Relaxed structures from a DFT study of Br on O's site in Al2O3 (R-3c)

They can include metastable forms and reference structures, such as a clean host or a free molecule. Learned potentials proposed many of the starting structures, and made any amorphous part.

A periodic cell (Al76BrO113, charge +3), relaxed in r2SCAN:
190
Lattice="7.1392 9.6176 4.3319 11.8987 -1.3739 -4.3319 -4.7595 10.9915 -4.3319" pbc="T T T"
O 7.92 10.981 -7.79
O 7.848 8.152 -7.598
O 5.372 9.723 -7.628
Al 6.974 9.674 -6.95
Al 4.711 11.005 -6.27
Al 7.156 6.879 -6.245
Br 9.112 9.784 -5.892
Al 10.205 11.903 -5.916
O 6.453 10.844 -5.462
O 8.787 4.241 -5.405
O 6.225 5.514 -5.403
O 10.979 5.501 -5.398
O 4.033 6.757 -5.426
O 8.825 6.774 -5.395
O 1.652 8.356 -5.411
O 6.472 8.409 -5.42
O 3.84 9.616 -5.418
O 1.64 10.879 -5.394
O 4.029 12.469 -5.397
O 8.733 12.626 -5.411
O 10.987 13.575 -5.444
O 6.205 13.733 -5.409
O 8.791 15.039 -5.436
O 11.285 8.319 -5.35
O 11.453 10.905 -5.332
Al 7.136 4.131 -4.556
Al 11.896 4.131 -4.585
Al 0.011 8.239 -4.569
Al 4.733 8.229 -4.585
Al 2.379 12.356 -4.563
Al 7.113 12.356 -4.587
Al 9.513 16.501 -4.57
Al 9.714 8.027 -4.4
Al 12.12 12.391 -4.394
Al 11.808 1.401 -4.151
Al -2.423 9.508 -4.17
Al 9.509 5.422 -4.072
Al 4.763 5.5 -4.083
Al 2.391 9.616 -4.095
Al 4.76 13.736 -4.083
Al 11.855 17.83 -4.122
Al 6.998 9.574 -4
Al 12.006 9.606 -4.004
Al 9.484 13.777 -4.037
O 7.948 11.013 -3.405
O 12.556 2.875 -3.286
O 3.112 5.385 -3.257
O 5.504 6.999 -3.269
O 3.301 8.236 -3.257
O 8.108 8.26 -3.303
O 10.305 9.47 -3.253
O 5.707 12.332 -3.259
O 10.459 12.339 -3.292
O -1.677 13.7 -3.274
O 10.267 15.213 -3.262
O 8.025 0.006 -3.24
O 10.207 1.253 -3.247
O 7.857 2.864 -3.227
O 5.677 4.132 -3.24
O 10.427 4.105 -3.231
O 7.868 5.384 -3.243
O 12.635 5.373 -3.241
O 10.278 6.889 -3.168
O 0.733 6.982 -3.245
O -1.456 8.242 -3.235
O 12.854 8.222 -3.208
O 0.744 9.497 -3.238
O 5.426 9.507 -3.234
O 3.104 11.106 -3.238
O 12.681 11.104 -3.163
O 0.903 12.361 -3.22
O 3.11 13.621 -3.238
O 7.854 13.608 -3.228
O 12.683 13.647 -3.206
O 5.486 15.217 -3.24
O 15.025 15.259 -3.233
O 8.065 16.471 -3.245
O 12.821 16.503 -3.242
O 10.23 17.738 -3.25
O -1.706 10.965 -3.08
Al 14.137 2.958 -2.52
Al 9.498 2.738 -2.393
Al 4.747 2.764 -2.416
Al 11.941 6.845 -2.355
Al -2.362 6.868 -2.393
Al 2.392 6.865 -2.418
Al 7.146 6.861 -2.408
Al 4.746 10.999 -2.381
Al 9.539 10.971 -2.404
Al 14.327 10.99 -2.356
Al 2.395 15.114 -2.401
Al 7.131 15.12 -2.396
Al 11.911 15.128 -2.39
Al 9.5 19.232 -2.405
Al 0.173 10.941 -2.32
Al 2.373 4.138 -1.952
Al 0.021 16.47 -1.953
Al 4.742 0.008 -1.896
Al 7.135 4.114 -1.914
Al 11.836 4.139 -1.91
Al 0.035 8.206 -1.928
Al 4.754 8.236 -1.92
Al 14.279 8.246 -1.907
Al 2.43 12.382 -1.907
Al 7.126 12.399 -1.9
Al 16.656 12.374 -1.927
Al 4.768 16.485 -1.928
Al 9.512 16.489 -1.923
Al 9.534 8.236 -1.842
Al 11.918 12.359 -1.834
O 6.2 2.732 -1.074
O 1.425 2.792 -1.125
O -0.75 4.03 -1.096
O 4.024 4.006 -1.09
O 8.783 4.004 -1.069
O 1.653 5.611 -1.085
O 6.414 5.605 -1.087
O 15.927 5.564 -1.087
O 3.847 6.863 -1.096
O 8.595 6.867 -1.081
O 13.357 6.872 -1.063
O 1.676 8.129 -1.082
O 6.425 8.133 -1.112
O 11.18 8.129 -1.06
O 15.912 8.106 -1.096
O 4.055 9.727 -1.073
O 8.792 9.728 -1.097
O 13.553 9.729 -1.052
O 6.247 10.986 -1.113
O 10.975 10.979 -1.076
O 15.73 11.005 -1.072
O 8.793 12.242 -1.121
O 4.062 12.258 -1.079
O 6.407 13.866 -1.08
O 11.169 13.852 -1.086
O 3.857 15.129 -1.07
O 8.599 15.114 -1.091
O 1.639 16.36 -1.07
O 6.414 16.387 -1.079
O 4.002 17.957 -1.096
O 3.97 1.457 -1.001
O 11.169 5.604 -1.05
O 1.549 10.976 -1.044
O 13.556 12.26 -1.038
O 1.728 13.862 -1.047
O 6.199 19.247 -1.035
Al 2.252 1.433 -0.264
Al 4.769 5.497 -0.266
Al 16.611 9.61 -0.272
Al 9.512 13.741 -0.252
Al 2.34 17.854 -0.252
Al 9.51 5.486 -0.228
Al 2.434 9.594 -0.218
Al 7.137 9.614 -0.243
Al 11.906 9.61 -0.21
Al 4.773 13.746 -0.23
Al 4.774 2.75 0.203
Al 2.379 6.894 0.214
Al 7.139 6.865 0.24
Al 9.516 10.99 0.247
Al 7.139 15.12 0.241
Al 11.896 6.864 0.274
Al 4.768 10.994 0.254
Al 14.258 11.002 0.275
Al 2.457 15.146 0.261
O 5.486 4.22 1.09
O 3.313 5.525 1.066
O 8.06 5.493 1.085
O 5.492 6.748 1.075
O 10.242 6.761 1.097
O 3.118 8.344 1.08
O 7.863 8.355 1.073
O 12.606 8.351 1.113
O 5.684 9.607 1.064
O 10.433 9.62 1.094
O 3.127 10.879 1.107
O 7.868 10.879 1.073
O 12.602 10.884 1.115
O 5.49 12.488 1.064
O 10.244 12.474 1.076
O 3.318 13.75 1.105
O 8.061 13.744 1.058
O 5.494 15.012 1.09
Al 4.761 8.237 1.907
Al 9.504 8.252 1.899
Al 7.131 12.373 1.89
Al 7.121 9.624 2.396
O 6.204 8.243 3.244
O 6.347 11.116 3.186
O 8.789 9.49 3.253

A periodic cell (Al76BrO113, charge +2, atomic moments summing to 0.9 μB), relaxed in r2SCAN:
190
Lattice="7.1392 9.6176 4.3319 11.8987 -1.3739 -4.3319 -4.7595 10.9915 -4.3319" pbc="T T T"
O 7.854 8.173 -7.579
O 5.401 9.728 -7.623
O 8.075 11.035 -7.63
Al 6.988 9.673 -6.898
Al 9.769 11.355 -6.409
Al 4.707 11.001 -6.259
Al 7.132 6.867 -6.233
Br 8.836 9.604 -5.478
O 11.255 10.934 -5.454
O 8.803 12.533 -5.452
O 8.783 4.212 -5.405
O 6.213 5.494 -5.411
O 10.978 5.49 -5.402
O 4.016 6.744 -5.424
O 8.805 6.716 -5.366
O 11.251 8.31 -5.364
O 1.643 8.353 -5.417
O 6.39 8.364 -5.393
O 3.825 9.612 -5.417
O 1.643 10.88 -5.411
O 6.396 10.857 -5.441
O 4.023 12.473 -5.406
O 6.215 13.722 -5.414
O 10.981 13.748 -5.432
O 8.785 15.022 -5.42
Al 7.119 4.109 -4.572
Al 11.916 4.123 -4.576
Al 0 8.242 -4.576
Al 4.704 8.214 -4.58
Al 2.377 12.36 -4.569
Al 7.136 12.354 -4.597
Al 11.939 12.401 -4.555
Al 9.515 16.488 -4.566
Al 9.758 7.922 -4.378
Al 11.876 1.406 -4.116
Al 9.5 5.367 -4.068
Al 4.754 5.489 -4.094
Al -2.382 9.61 -4.12
Al 2.374 9.617 -4.095
Al 11.955 9.621 -4.065
Al 4.763 13.732 -4.083
Al 9.526 13.742 -4.094
Al 11.862 17.838 -4.119
Al 6.979 9.549 -3.959
O -1.623 13.781 -3.355
O 12.628 2.875 -3.263
O 5.681 4.12 -3.26
O 3.104 5.383 -3.264
O 5.482 6.982 -3.253
O 3.282 8.233 -3.257
O 7.88 11.032 -3.302
O -1.606 11.148 -3.266
O 5.691 12.338 -3.255
O 10.438 12.341 -3.27
O 0.922 12.382 -3.257
O 7.869 13.595 -3.262
O 10.248 15.218 -3.256
O 10.234 17.742 -3.25
O 8.037 0.004 -3.246
O 10.239 1.247 -3.25
O 7.864 2.849 -3.244
O 10.449 4.075 -3.236
O 7.863 5.361 -3.235
O 12.637 5.375 -3.245
O 0.722 6.981 -3.249
O 8.075 8.211 -3.218
O 12.828 8.23 -3.229
O -1.466 8.267 -3.228
O 10.303 9.434 -3.207
O 0.731 9.504 -3.246
O 5.402 9.5 -3.214
O 3.093 11.105 -3.244
O 12.636 11.112 -3.244
O 3.113 13.628 -3.244
O 12.631 13.634 -3.248
O 5.488 15.214 -3.24
O 15.011 15.25 -3.229
O 8.059 16.476 -3.241
O 12.82 16.503 -3.241
O 10.277 6.826 -3.138
Al 9.509 2.724 -2.396
Al 4.757 2.758 -2.432
Al 14.264 2.892 -2.431
Al 7.124 6.837 -2.388
Al 11.947 6.836 -2.353
Al -2.372 6.866 -2.398
Al 2.38 6.861 -2.417
Al 0.072 10.987 -2.394
Al 4.725 11.008 -2.38
Al 9.536 10.971 -2.393
Al 14.283 10.998 -2.399
Al 2.39 15.12 -2.402
Al 7.138 15.101 -2.408
Al 11.895 15.116 -2.409
Al 9.505 19.228 -2.409
Al 4.759 0.002 -1.928
Al 2.386 4.137 -1.948
Al 7.144 4.111 -1.923
Al 11.878 4.114 -1.916
Al 0.029 8.217 -1.938
Al 4.739 8.24 -1.912
Al 14.277 8.249 -1.922
Al 2.388 12.388 -1.92
Al 7.125 12.376 -1.919
Al 11.897 12.362 -1.919
Al 16.656 12.36 -1.93
Al 0.022 16.499 -1.933
Al 4.76 16.489 -1.914
Al 9.505 16.481 -1.929
Al 9.512 8.23 -1.825
O 4.021 1.488 -1.084
O 6.22 2.742 -1.091
O 1.448 2.769 -1.12
O -0.732 4.017 -1.088
O 4.05 4.029 -1.118
O 8.794 3.999 -1.077
O 1.656 5.611 -1.093
O 6.415 5.604 -1.084
O 15.927 5.605 -1.086
O 3.838 6.871 -1.092
O 8.594 6.855 -1.054
O 13.361 6.87 -1.069
O 1.664 8.13 -1.085
O 6.408 8.135 -1.092
O 11.172 8.116 -1.058
O 15.918 8.13 -1.097
O 4.026 9.734 -1.071
O 8.783 9.727 -1.078
O 13.543 9.729 -1.08
O 1.476 10.998 -1.075
O 6.221 10.986 -1.098
O 10.972 10.981 -1.088
O 15.727 10.994 -1.086
O 8.783 12.24 -1.106
O 13.54 12.25 -1.081
O 4.033 12.261 -1.08
O 11.163 13.844 -1.093
O 1.671 13.869 -1.079
O 6.403 13.852 -1.086
O 3.842 15.125 -1.069
O 8.589 15.105 -1.094
O 1.655 16.382 -1.076
O 6.407 16.379 -1.075
O 4.024 17.982 -1.071
O 6.211 19.246 -1.069
O 11.183 5.585 -1.047
Al 2.347 1.4 -0.335
Al 4.764 5.51 -0.253
Al 16.631 9.623 -0.263
Al 9.51 13.736 -0.258
Al 9.522 5.475 -0.223
Al 2.39 9.613 -0.232
Al 7.126 9.617 -0.234
Al 11.9 9.613 -0.233
Al 4.757 13.747 -0.236
Al 2.366 17.861 -0.242
Al 4.806 2.787 0.194
Al 2.381 6.89 0.224
Al 9.513 10.99 0.243
Al 14.264 10.991 0.245
Al 7.137 15.114 0.236
Al 7.142 6.866 0.253
Al 11.897 6.859 0.269
Al 4.75 10.995 0.251
Al 2.395 15.128 0.251
O 5.504 4.252 1.074
O 3.321 5.546 1.067
O 8.066 5.497 1.094
O 5.497 6.771 1.082
O 10.246 6.757 1.099
O 3.108 8.36 1.078
O 7.864 8.358 1.083
O 12.616 8.352 1.095
O 5.677 9.622 1.08
O 10.432 9.617 1.086
O 3.103 10.887 1.087
O 7.863 10.881 1.079
O 12.614 10.88 1.083
O 5.486 12.479 1.079
O 10.243 12.473 1.071
O 3.303 13.747 1.089
O 8.059 13.74 1.065
O 5.489 15.007 1.087
Al 4.751 8.249 1.915
Al 9.511 8.243 1.917
Al 7.136 12.373 1.907
Al 7.123 9.621 2.396
O 8.782 9.508 3.245
O 6.401 11.105 3.247
O 6.213 8.25 3.254

A periodic cell (Al32BrO47, charge +3), relaxed in HSE06:
80
Lattice="-4.7595 -8.2436 0 -9.5189 0 0 -4.7595 -2.7479 -8.6638" pbc="T T T"
Al -9.618 -8.21 -8.48
Al -11.968 -4.227 -8.482
Al -7.201 -4.109 -8.5
Al -14.286 -8.223 -8.432
O -8.764 -9.623 -7.802
O -6.538 -2.624 -7.653
O -13.415 -9.611 -7.565
O -11.226 -8.352 -7.597
O -15.975 -8.27 -7.595
O -13.573 -6.744 -7.561
O -8.873 -6.722 -7.628
O -11.013 -5.49 -7.57
O -6.233 -5.435 -7.602
O -13.589 -4.22 -7.605
O -8.817 -4.232 -7.598
O -11.269 -2.775 -7.374
Al -4.932 -2.696 -6.96
Al -7.281 -6.656 -6.859
Al -11.907 -6.872 -6.733
Al -9.369 -2.788 -6.659
Al -11.903 -9.583 -6.268
Al -14.25 -5.5 -6.266
Al -9.559 -5.502 -6.262
Al -15.978 -8.685 -5.901
Br -12.304 -2.561 -5.913
O -10.202 -9.778 -5.481
O -7.852 -5.561 -5.456
O -12.557 -8.126 -5.369
O -7.929 -7.955 -5.421
O -15.182 -7.013 -5.448
O -10.428 -6.874 -5.399
O -12.601 -5.612 -5.395
O -10.16 -4.036 -5.355
O -5.42 -3.986 -5.428
O -7.981 -2.753 -5.399
O -14.735 -9.7 -5.342
Al -9.515 -8.282 -4.589
Al -7.127 -4.136 -4.59
Al -14.082 -8.219 -4.396
Al -11.732 -4.325 -4.411
Al -11.823 -6.928 -4.068
Al -7.188 -6.83 -4.043
Al -9.44 -2.754 -4.012
Al -4.9 -2.8 -4.016
O -3.929 -1.382 -3.476
O -6.214 -8.265 -3.324
O -6.388 -5.372 -3.305
O -3.802 -4.111 -3.319
O -11.127 -2.899 -3.253
O -10.922 -8.302 -3.234
O -13.487 -6.979 -3.208
O -8.813 -7.001 -3.201
O -11.146 -5.464 -3.177
O -8.579 -4.153 -3.233
O -6.46 -2.862 -3.219
O -8.759 -1.259 -3.169
Al -2.383 -1.382 -2.458
Al -9.508 -5.494 -2.375
Al -4.759 -5.489 -2.434
Al -7.133 -1.371 -2.371
Al -9.583 -8.174 -1.86
Al -11.912 -4.095 -1.874
Al -7.168 -4.132 -1.925
Al -14.285 -8.237 -1.849
O -5.573 -6.739 -1.17
O -7.918 -8.369 -1.145
O -8.103 -5.501 -1.085
O -12.871 -5.435 -1.116
O -10.266 -4.233 -1.073
O -5.524 -4.215 -1.121
O -7.901 -2.657 -1.081
O -3.145 -2.62 -1.111
O -10.476 -1.366 -1.098
O -5.698 -1.358 -1.064
O -12.613 -8.365 -1.046
O -10.327 -6.769 -0.975
Al -7.193 -6.872 -0.285
Al -9.561 -2.748 -0.257
Al -4.798 -2.742 -0.258
Al -12.044 -6.791 -0.235

A periodic cell (Al32BrO47, charge +2, net moment 1 μB), relaxed in HSE06:
80
Lattice="-4.7595 -8.2436 0 -9.5189 0 0 -4.7595 -2.7479 -8.6638" pbc="T T T"
Al -11.932 -4.172 -8.464
Al -7.186 -4.118 -8.472
Al -14.249 -8.212 -8.431
Al -9.555 -8.205 -8.438
O -8.589 -9.565 -7.65
O -15.922 -8.201 -7.671
O -13.378 -9.602 -7.572
O -11.185 -8.354 -7.581
O -13.548 -6.731 -7.565
O -8.809 -6.726 -7.59
O -10.998 -5.478 -7.558
O -6.22 -5.431 -7.594
O -13.589 -4.21 -7.622
O -8.803 -4.227 -7.58
O -11.143 -2.643 -7.552
O -6.505 -2.621 -7.634
Al -4.911 -2.688 -6.932
Al -7.162 -6.708 -6.76
Al -11.898 -6.871 -6.728
Al -9.428 -2.764 -6.689
Al -11.918 -9.589 -6.256
Al -16.395 -9.198 -6.35
Al -9.527 -5.516 -6.261
Al -14.259 -5.487 -6.241
Br -12.531 -2.82 -5.619
O -10.23 -9.76 -5.458
O -14.922 -9.682 -5.442
O -12.618 -8.143 -5.395
O -7.862 -8.055 -5.436
O -15.201 -6.863 -5.427
O -10.435 -6.89 -5.402
O -12.6 -5.653 -5.372
O -7.87 -5.59 -5.422
O -5.481 -3.995 -5.401
O -8.038 -2.742 -5.399
O -10.165 -4.058 -5.345
Al -9.503 -8.272 -4.589
Al -7.16 -4.145 -4.57
Al -14.259 -8.218 -4.546
Al -11.682 -4.428 -4.362
Al -11.893 -6.994 -4.073
Al -7.137 -6.865 -4.082
Al -9.477 -2.755 -4.04
Al -4.898 -2.809 -3.975
O -6.225 -8.264 -3.276
O -6.409 -5.382 -3.252
O -3.809 -4.143 -3.253
O -4.015 -1.336 -3.321
O -10.954 -8.314 -3.244
O -13.548 -7.003 -3.236
O -8.788 -7.019 -3.239
O -8.593 -4.151 -3.231
O -11.131 -2.933 -3.213
O -6.476 -2.873 -3.212
O -8.798 -1.263 -3.233
O -11.145 -5.541 -3.142
Al -9.483 -5.531 -2.377
Al -4.766 -5.511 -2.411
Al -7.17 -1.38 -2.389
Al -2.383 -1.392 -2.429
Al -14.309 -8.25 -1.928
Al -9.541 -8.247 -1.913
Al -7.157 -4.131 -1.91
Al -11.904 -4.101 -1.84
O -12.639 -8.363 -1.081
O -7.894 -8.369 -1.116
O -5.511 -6.76 -1.094
O -12.854 -5.468 -1.102
O -8.074 -5.506 -1.079
O -10.236 -4.237 -1.082
O -5.508 -4.224 -1.083
O -7.89 -2.641 -1.077
O -3.136 -2.628 -1.084
O -10.469 -1.373 -1.1
O -5.7 -1.377 -1.073
O -10.267 -6.794 -1.028
Al -7.166 -6.876 -0.265
Al -11.97 -6.836 -0.329
Al -9.546 -2.739 -0.246
Al -4.785 -2.74 -0.231

A periodic cell (Al32BrO47, charge +1), relaxed in HSE06:
80
Lattice="-4.7595 -8.2436 0 -9.5189 0 0 -4.7595 -2.7479 -8.6638" pbc="T T T"
Al -7.174 -4.119 -8.457
Al -14.241 -8.206 -8.443
Al -9.528 -8.22 -8.433
Al -11.899 -4.102 -8.419
O -15.905 -8.206 -7.671
O -13.359 -9.591 -7.588
O -8.585 -9.576 -7.632
O -11.172 -8.35 -7.583
O -13.54 -6.727 -7.568
O -8.8 -6.729 -7.592
O -10.989 -5.47 -7.559
O -6.213 -5.44 -7.588
O -13.574 -4.203 -7.6
O -8.801 -4.227 -7.587
O -11.122 -2.562 -7.638
O -6.485 -2.622 -7.624
Al -4.892 -2.699 -6.893
Al -7.147 -6.749 -6.754
Al -9.491 -2.744 -6.754
Al -11.893 -6.868 -6.734
Al -16.446 -9.315 -6.443
Al -11.93 -9.598 -6.255
Al -9.518 -5.509 -6.267
Al -14.263 -5.476 -6.237
O -14.945 -9.69 -5.462
O -7.849 -8.084 -5.46
O -10.272 -9.74 -5.437
O -12.631 -8.143 -5.406
O -15.196 -6.856 -5.422
O -10.437 -6.886 -5.41
O -12.607 -5.66 -5.372
O -7.871 -5.601 -5.427
O -10.186 -4.055 -5.37
O -5.513 -4.004 -5.395
Br -12.644 -2.75 -5.416
O -8.06 -2.749 -5.416
Al -9.503 -8.266 -4.595
Al -14.278 -8.233 -4.566
Al -7.17 -4.144 -4.578
Al -11.686 -4.426 -4.39
Al -11.907 -6.993 -4.079
Al -7.134 -6.873 -4.098
Al -9.492 -2.754 -4.079
Al -4.893 -2.798 -3.94
O -6.23 -8.271 -3.274
O -8.78 -7.012 -3.264
O -10.972 -8.301 -3.245
O -13.559 -7.01 -3.241
O -11.147 -5.534 -3.161
O -6.414 -5.389 -3.249
O -3.825 -4.165 -3.201
O -8.599 -4.15 -3.245
O -11.121 -2.933 -3.194
O -6.485 -2.874 -3.208
O -8.802 -1.269 -3.245
O -4.055 -1.293 -3.232
Al -9.482 -5.536 -2.389
Al -4.769 -5.521 -2.4
Al -7.174 -1.379 -2.376
Al -2.38 -1.396 -2.414
Al -14.304 -8.253 -1.934
Al -9.525 -8.262 -1.928
Al -7.155 -4.124 -1.91
Al -11.904 -4.118 -1.844
O -12.642 -8.363 -1.096
O -7.878 -8.362 -1.101
O -10.228 -6.765 -1.087
O -5.503 -6.765 -1.093
O -12.832 -5.497 -1.084
O -8.058 -5.497 -1.084
O -10.227 -4.232 -1.082
O -5.501 -4.231 -1.076
O -7.879 -2.634 -1.068
O -3.124 -2.633 -1.073
O -10.459 -1.371 -1.091
O -5.699 -1.38 -1.077
Al -11.904 -6.877 -0.325
Al -7.154 -6.87 -0.259
Al -9.525 -2.732 -0.241
Al -4.784 -2.74 -0.234

A periodic cell (Al32BrO47, charge -1), relaxed in HSE06:
80
Lattice="-4.7595 -8.2436 0 -9.5189 0 0 -4.7595 -2.7479 -8.6638" pbc="T T T"
Al -9.542 -8.161 -8.481
Al -11.837 -4.13 -8.469
Al -7.176 -4.142 -8.467
Al -14.238 -8.226 -8.424
Al -4.758 -2.719 -7.849
O -13.36 -9.595 -7.573
O -8.498 -9.426 -7.641
O -11.158 -8.354 -7.561
O -15.877 -8.214 -7.632
O -13.549 -6.779 -7.563
O -8.793 -6.72 -7.586
O -10.983 -5.492 -7.558
O -6.218 -5.458 -7.57
O -13.498 -4.368 -7.61
O -8.801 -4.228 -7.577
O -11.102 -2.568 -7.641
O -6.536 -2.65 -7.525
Al -11.919 -6.89 -6.712
Al -7.15 -6.762 -6.726
Al -9.489 -2.738 -6.735
Al -16.462 -9.329 -6.395
Al -9.539 -5.508 -6.265
Al -11.854 -9.647 -6.199
Al -14.3 -5.444 -6.198
Br -12.831 -2.804 -5.613
O -14.97 -9.693 -5.425
O -12.64 -8.156 -5.383
O -7.857 -8.079 -5.432
O -15.207 -6.869 -5.392
O -10.444 -6.874 -5.406
O -12.621 -5.672 -5.37
O -7.906 -5.613 -5.419
O -10.219 -4.046 -5.393
O -8.091 -2.762 -5.391
O -10.343 -9.68 -5.264
O -5.57 -4.109 -5.268
Al -9.52 -8.255 -4.569
Al -7.201 -4.164 -4.56
Al -14.28 -8.24 -4.462
Al -11.757 -4.355 -4.426
Al -11.919 -6.968 -4.07
Al -7.137 -6.882 -4.075
Al -9.514 -2.745 -4.079
Al -4.959 -2.767 -4.05
O -11.177 -2.94 -3.271
O -10.949 -8.251 -3.226
O -6.249 -8.264 -3.248
O -13.557 -6.991 -3.223
O -8.783 -6.997 -3.244
O -11.158 -5.491 -3.194
O -6.474 -5.379 -3.235
O -8.636 -4.144 -3.239
O -3.842 -4.14 -3.228
O -6.503 -2.873 -3.195
O -8.806 -1.281 -3.232
O -4.044 -1.291 -3.238
Al -4.788 -5.498 -2.455
Al -2.388 -1.41 -2.451
Al -9.504 -5.523 -2.382
Al -7.167 -1.364 -2.421
Al -9.515 -8.266 -1.925
Al -11.923 -4.103 -1.88
Al -7.15 -4.123 -1.908
Al -14.317 -8.246 -1.609
O -12.408 -8.345 -1.176
O -5.631 -6.539 -1.182
O -10.557 -1.608 -1.197
O -7.867 -8.361 -1.083
O -10.201 -6.752 -1.079
O -12.828 -5.479 -1.115
O -8.079 -5.473 -1.064
O -10.254 -4.261 -1.088
O -5.501 -4.161 -1.077
O -3.165 -2.658 -1.075
O -7.871 -2.637 -1.084
O -5.641 -1.404 -1.08
Al -11.867 -6.837 -0.325
Al -7.169 -6.852 -0.229
Al -9.518 -2.793 -0.247
Al -4.766 -2.734 -0.227

A periodic cell (Al32BrO47, net moment 1 μB), relaxed in HSE06:
80
Lattice="-4.7595 -8.2436 0 -9.5189 0 0 -4.7595 -2.7479 -8.6638" pbc="T T T"
Al -9.535 -8.155 -8.458
Al -14.23 -8.223 -8.417
Al -11.823 -4.136 -8.448
Al -7.178 -4.144 -8.447
Al -4.733 -2.714 -7.809
O -8.515 -9.461 -7.674
O -13.344 -9.6 -7.567
O -11.151 -8.354 -7.555
O -15.88 -8.222 -7.633
O -13.544 -6.764 -7.556
O -8.785 -6.721 -7.578
O -6.209 -5.454 -7.56
O -13.506 -4.329 -7.643
O -8.794 -4.23 -7.569
O -11.096 -2.567 -7.635
O -6.485 -2.643 -7.572
O -10.974 -5.493 -7.547
Al -11.911 -6.888 -6.703
Al -7.143 -6.764 -6.72
Al -9.478 -2.742 -6.728
Al -16.441 -9.336 -6.386
Al -11.84 -9.642 -6.195
Al -9.531 -5.509 -6.246
Al -14.3 -5.444 -6.188
Br -12.825 -2.802 -5.595
O -14.954 -9.697 -5.421
O -12.63 -8.152 -5.381
O -7.847 -8.091 -5.431
O -15.203 -6.874 -5.39
O -10.439 -6.877 -5.39
O -12.619 -5.667 -5.364
O -7.894 -5.619 -5.403
O -10.211 -4.041 -5.378
O -8.072 -2.761 -5.392
O -10.34 -9.679 -5.251
O -5.562 -4.114 -5.253
Al -9.51 -8.259 -4.559
Al -14.266 -8.236 -4.517
Al -7.192 -4.165 -4.548
Al -11.751 -4.351 -4.413
Al -11.905 -6.966 -4.062
Al -7.131 -6.883 -4.067
Al -9.505 -2.747 -4.072
Al -4.955 -2.767 -4.036
O -10.966 -8.251 -3.189
O -6.223 -8.267 -3.233
O -13.558 -7.005 -3.211
O -8.778 -7.003 -3.239
O -11.152 -5.486 -3.183
O -6.454 -5.403 -3.199
O -8.623 -4.146 -3.234
O -3.829 -4.138 -3.213
O -11.158 -2.919 -3.239
O -6.495 -2.879 -3.179
O -8.804 -1.266 -3.216
O -4.042 -1.29 -3.224
Al -9.496 -5.525 -2.38
Al -4.771 -5.495 -2.424
Al -7.159 -1.375 -2.391
Al -2.392 -1.406 -2.423
Al -9.511 -8.264 -1.919
Al -11.912 -4.107 -1.875
Al -7.146 -4.126 -1.903
Al -14.305 -8.251 -1.822
O -12.515 -8.353 -1.109
O -7.867 -8.362 -1.078
O -10.2 -6.752 -1.075
O -5.56 -6.654 -1.111
O -12.82 -5.477 -1.107
O -8.066 -5.48 -1.058
O -10.243 -4.248 -1.082
O -5.491 -4.194 -1.066
O -7.862 -2.644 -1.075
O -3.134 -2.646 -1.063
O -10.502 -1.494 -1.125
O -5.655 -1.395 -1.066
Al -11.856 -6.83 -0.321
Al -7.175 -6.854 -0.225
Al -9.505 -2.795 -0.239
Al -4.758 -2.739 -0.222

A periodic cell (Al32BrO47, net moment 1 μB), relaxed in HSE06:
80
Lattice="-4.7595 -8.2436 0 -9.5189 0 0 -4.7595 -2.7479 -8.6638" pbc="T T T"
Al -9.54 -8.157 -8.467
Al -11.837 -4.136 -8.456
Al -7.187 -4.141 -8.455
Al -14.238 -8.222 -8.425
O -8.514 -9.451 -7.668
Al -4.746 -2.71 -7.74
O -13.356 -9.598 -7.574
O -11.159 -8.356 -7.569
O -15.886 -8.215 -7.641
O -13.551 -6.765 -7.563
O -8.792 -6.718 -7.589
O -10.983 -5.494 -7.56
O -6.216 -5.452 -7.574
O -13.512 -4.336 -7.639
O -8.806 -4.228 -7.58
O -11.111 -2.567 -7.646
O -6.508 -2.643 -7.573
Al -11.916 -6.889 -6.716
Al -7.149 -6.758 -6.731
Al -9.492 -2.74 -6.738
Al -16.453 -9.327 -6.399
Al -9.539 -5.508 -6.258
Al -11.858 -9.64 -6.205
Al -14.301 -5.45 -6.198
Br -12.822 -2.796 -5.601
O -14.965 -9.695 -5.431
O -12.639 -8.154 -5.389
O -7.855 -8.085 -5.439
O -15.209 -6.872 -5.398
O -10.446 -6.877 -5.403
O -12.624 -5.668 -5.372
O -7.901 -5.615 -5.415
O -10.22 -4.043 -5.388
O -8.084 -2.759 -5.399
O -10.338 -9.684 -5.282
O -5.567 -4.105 -5.277
Al -9.519 -8.26 -4.573
Al -7.198 -4.164 -4.561
Al -14.277 -8.236 -4.515
Al -11.754 -4.358 -4.42
Al -11.915 -6.968 -4.072
Al -7.14 -6.882 -4.077
Al -9.512 -2.748 -4.08
Al -4.959 -2.769 -4.042
O -10.973 -8.255 -3.205
O -6.235 -8.264 -3.242
O -13.563 -7.003 -3.219
O -8.787 -7.003 -3.249
O -11.159 -5.49 -3.19
O -6.46 -5.399 -3.212
O -8.629 -4.147 -3.242
O -3.838 -4.139 -3.223
O -11.165 -2.921 -3.246
O -6.504 -2.877 -3.193
O -8.813 -1.271 -3.225
O -4.051 -1.291 -3.236
Al -9.503 -5.525 -2.389
Al -4.78 -5.498 -2.435
Al -7.17 -1.374 -2.402
Al -2.396 -1.402 -2.433
Al -9.519 -8.263 -1.93
Al -11.92 -4.107 -1.881
Al -7.156 -4.125 -1.912
Al -14.31 -8.248 -1.804
O -12.532 -8.354 -1.122
O -7.875 -8.36 -1.086
O -10.21 -6.753 -1.084
O -5.563 -6.66 -1.122
O -12.829 -5.479 -1.113
O -8.074 -5.481 -1.068
O -10.251 -4.247 -1.09
O -5.5 -4.196 -1.078
O -7.873 -2.642 -1.083
O -3.14 -2.643 -1.074
O -10.506 -1.482 -1.13
O -5.668 -1.394 -1.079
Al -11.867 -6.836 -0.331
Al -7.18 -6.854 -0.234
Al -9.517 -2.791 -0.247
Al -4.768 -2.737 -0.233
